Relaxed structures: SbS2

Sheets with different numbers of (001) layers were taken from layered SbS2, stacked as in the bulk. Each sheet stands free in vacuum, and its atoms and in-plane lattice relaxed.

SbS2 (C2/m), relaxed in r2SCAN+rVV10 (our DFT code):
{"group": "C2/m", "cell": {"a": 15.304, "b": 3.91, "c": 11.592, "beta": 124.04}, "sites": [["S", "4i", 0.0314, 0.5, 0.9404], ["S", "4i", 0.0813, 0.5, 0.5513], ["S", "4i", 0.168, 0, 0.8527], ["S", "4i", 0.2126, 0.5, 0.3559], ["Sb", "4i", 0.1174, 0, 0.4148], ["Sb", "4i", 0.1869, 0, 0.0783]]}

A sheet of SbS2 (C2/m), 1 layer, relaxed in HSE06+D3 (VASP):
6
Lattice="7.6856 -0.0549 0 -0.9632 3.7806 0 0 0 15.8882" pbc="T T F"
S 3.436 0.875 6.492
S 0.248 2.076 7.236
Sb 4.594 3.183 7.381
Sb 2.129 0.542 8.507
S 6.475 1.65 8.652
S 3.287 2.85 9.396

A sheet of SbS2 (C2/m), 1 layer, relaxed in rVV10 (our DFT code):
6
Lattice="7.8251 -0.063 0 -0.984 3.8625 0 0 0 15.8882" pbc="T T F"
S 3.508 0.894 6.443
S 0.237 2.117 7.199
Sb 4.674 3.247 7.39
Sb 2.167 0.552 8.498
S 6.605 1.683 8.689
S 3.333 2.906 9.445

A sheet of SbS2 (C2/m), 1 layer, relaxed in r2SCAN+D3(BJ) (our DFT code):
6
Lattice="7.7274 -0.044 0 -0.963 3.78 0 0 0 15.8882" pbc="T T F"
S 3.434 0.875 6.489
S 0.262 2.079 7.238
Sb 4.618 3.189 7.355
Sb 2.146 0.547 8.533
S 6.502 1.657 8.651
S 3.331 2.861 9.399

A sheet of SbS2 (C2/m), 2 layers, relaxed in HSE06+D3 (VASP):
12
Lattice="7.7436 -0.0354 0 -0.9609 3.7716 0 0 0 20.563" pbc="T T F"
S 3.298 0.84 6.277
S 0.165 2.05 7.078
Sb 4.482 3.15 7.084
Sb 2.054 0.523 8.351
S 6.361 1.621 8.384
S 3.254 2.837 9.144
S 0.341 2.095 11.444
Sb 5.904 3.512 12.245
S 3.437 0.876 12.251
S 4.997 1.273 13.538
Sb 1.568 2.408 13.519
S 0.364 0.093 14.308

A sheet of SbS2 (C2/m), 2 layers, relaxed in rVV10 (our DFT code):
12
Lattice="7.9685 -0.0218 0 -0.9818 3.8537 0 0 0 20.563" pbc="T T F"
S 3.454 0.88 6.384
S 0.295 2.127 7.249
Sb 4.677 3.243 7.16
S 6.615 1.685 8.498
Sb 2.239 0.571 8.559
S 3.509 2.946 9.32
S 0.325 2.135 11.277
Sb 6.02 3.586 12.025
S 3.394 0.865 12.15
S 5.075 1.293 13.346
Sb 1.486 2.43 13.461
S 0.227 0.058 14.194

A sheet of SbS2 (C2/m), 2 layers, relaxed in r2SCAN+D3(BJ) (our DFT code):
12
Lattice="7.7981 -0.0227 0 -0.9615 3.7739 0 0 0 20.563" pbc="T T F"
S 3.312 0.844 6.371
Sb 4.517 3.16 7.143
S 0.194 2.059 7.195
Sb 2.093 0.533 8.487
S 6.404 1.631 8.477
S 3.323 2.856 9.237
S 0.375 2.105 11.352
Sb 5.954 3.526 12.093
S 3.424 0.872 12.179
S 5.043 1.285 13.415
Sb 1.558 2.406 13.474
S 0.321 0.082 14.203

A sheet of SbS2 (C2/m), 2 layers, relaxed in r2SCAN+rVV10 (our DFT code):
12
Lattice="7.7943 -0.023 0 -0.9611 3.7725 0 0 0 20.563" pbc="T T F"
S 3.293 0.839 6.363
Sb 4.497 3.154 7.138
S 0.173 2.053 7.184
Sb 2.07 0.527 8.478
S 6.384 1.626 8.477
S 3.301 2.85 9.232
S 0.39 2.108 11.355
Sb 5.966 3.529 12.102
S 3.444 0.878 12.18
S 5.058 1.289 13.429
Sb 1.578 2.411 13.477
S 0.341 0.087 14.209
